Relaxed structures: TiRuIrAl

A uniaxial stress strained TiRuIrAl along [110]. Positive strain is tensile. The atoms and the rest of the lattice relaxed, so that the only stress is the imposed one.

TiRuIrAl (P4mm), relaxed in PBE (VASP):
{"group": "P4mm", "cell": {"a": 3.071, "c": 6.033}, "sites": [["Al", "1a", 0, 0, 0.4952], ["Ir", "1b", 0.5, 0.5, 0.7467], ["Ru", "1b", 0.5, 0.5, 0.2494], ["Ti", "1a", 0, 0, 0.0087]]}

TiRuIrAl (P4mm), -1% uniaxial strain along [110], relaxed in PBEsol (GPAW):
{"group": "Cmm2", "cell": {"a": 4.256, "b": 4.308, "c": 6.005}, "sites": [["Al", "2a", 0, 0, 0.5051], ["Ir", "2b", 0, 0.5, 0.253], ["Ru", "2b", 0, 0.5, 0.751], ["Ti", "2a", 0, 0, 0.991]]}

TiRuIrAl (P4mm), -1% uniaxial strain along [110], relaxed in PBE (VASP):
{"group": "Cmm2", "cell": {"a": 4.299, "b": 4.351, "c": 6.055}, "sites": [["Al", "2a", 0, 0, 0.505], ["Ir", "2b", 0, 0.5, 0.2535], ["Ru", "2b", 0, 0.5, 0.7504], ["Ti", "2a", 0, 0, 0.991]]}

TiRuIrAl (P4mm), -1% uniaxial strain along [110], relaxed in r2SCAN (GPAW):
{"group": "Cmm2", "cell": {"a": 4.281, "b": 4.332, "c": 6.029}, "sites": [["Al", "2a", 0, 0, 0.5048], ["Ir", "2b", 0, 0.5, 0.2533], ["Ru", "2b", 0, 0.5, 0.7504], ["Ti", "2a", 0, 0, 0.9914]]}

TiRuIrAl (P4mm), +1% uniaxial strain along [110], relaxed in PBEsol (GPAW):
{"group": "Cmm2", "cell": {"a": 4.292, "b": 4.342, "c": 5.967}, "sites": [["Al", "2a", 0, 0, 0.4953], ["Ir", "2b", 0, 0.5, 0.7472], ["Ru", "2b", 0, 0.5, 0.249], ["Ti", "2a", 0, 0, 0.0085]]}

TiRuIrAl (P4mm), +1% uniaxial strain along [110], relaxed in PBE (VASP):
{"group": "Cmm2", "cell": {"a": 4.335, "b": 4.386, "c": 6.016}, "sites": [["Al", "2a", 0, 0, 0.4954], ["Ir", "2b", 0, 0.5, 0.7468], ["Ru", "2b", 0, 0.5, 0.2494], ["Ti", "2a", 0, 0, 0.0084]]}

TiRuIrAl (P4mm), +1% uniaxial strain along [110], relaxed in r2SCAN (GPAW):
{"group": "Cmm2", "cell": {"a": 4.314, "b": 4.367, "c": 5.993}, "sites": [["Al", "2a", 0, 0, 0.4956], ["Ir", "2b", 0, 0.5, 0.747], ["Ru", "2b", 0, 0.5, 0.2494], ["Ti", "2a", 0, 0, 0.008]]}

TiRuIrAl (P4mm), +2% uniaxial strain along [110], relaxed in PBEsol (GPAW):
{"group": "Cmm2", "cell": {"a": 4.283, "b": 4.385, "c": 5.952}, "sites": [["Al", "2a", 0, 0, 0.4955], ["Ir", "2b", 0, 0.5, 0.7473], ["Ru", "2b", 0, 0.5, 0.249], ["Ti", "2a", 0, 0, 0.0083]]}

TiRuIrAl (P4mm), +2% uniaxial strain along [110], relaxed in PBE (VASP):
{"group": "Cmm2", "cell": {"a": 4.325, "b": 4.429, "c": 6.002}, "sites": [["Al", "2a", 0, 0, 0.4956], ["Ir", "2b", 0, 0.5, 0.7468], ["Ru", "2b", 0, 0.5, 0.2493], ["Ti", "2a", 0, 0, 0.0082]]}

TiRuIrAl (P4mm), +2% uniaxial strain along [110], relaxed in r2SCAN (GPAW):
{"group": "Cmm2", "cell": {"a": 4.303, "b": 4.41, "c": 5.98}, "sites": [["Al", "2a", 0, 0, 0.4957], ["Ir", "2b", 0, 0.5, 0.747], ["Ru", "2b", 0, 0.5, 0.2494], ["Ti", "2a", 0, 0, 0.0079]]}

TiRuIrAl (P4mm), +2% uniaxial strain along [110], other dimensions held, relaxed in PBEsol (GPAW):
{"group": "Cmm2", "cell": {"a": 4.299, "b": 4.385, "c": 5.987}, "sites": [["Al", "2a", 0, 0, 0.4955], ["Ir", "2b", 0, 0.5, 0.7475], ["Ru", "2b", 0, 0.5, 0.2487], ["Ti", "2a", 0, 0, 0.0084]]}

TiRuIrAl (P4mm), +2% uniaxial strain along [110], other dimensions held, relaxed in PBE (VASP):
{"group": "Cmm2", "cell": {"a": 4.342, "b": 4.429, "c": 6.035}, "sites": [["Al", "2a", 0, 0, 0.4956], ["Ir", "2b", 0, 0.5, 0.747], ["Ru", "2b", 0, 0.5, 0.2491], ["Ti", "2a", 0, 0, 0.0083]]}

TiRuIrAl (P4mm), +2% uniaxial strain along [110], other dimensions held, relaxed in r2SCAN (GPAW):
{"group": "Cmm2", "cell": {"a": 4.324, "b": 4.41, "c": 6.009}, "sites": [["Al", "2a", 0, 0, 0.4957], ["Ir", "2b", 0, 0.5, 0.7472], ["Ru", "2b", 0, 0.5, 0.2492], ["Ti", "2a", 0, 0, 0.0079]]}
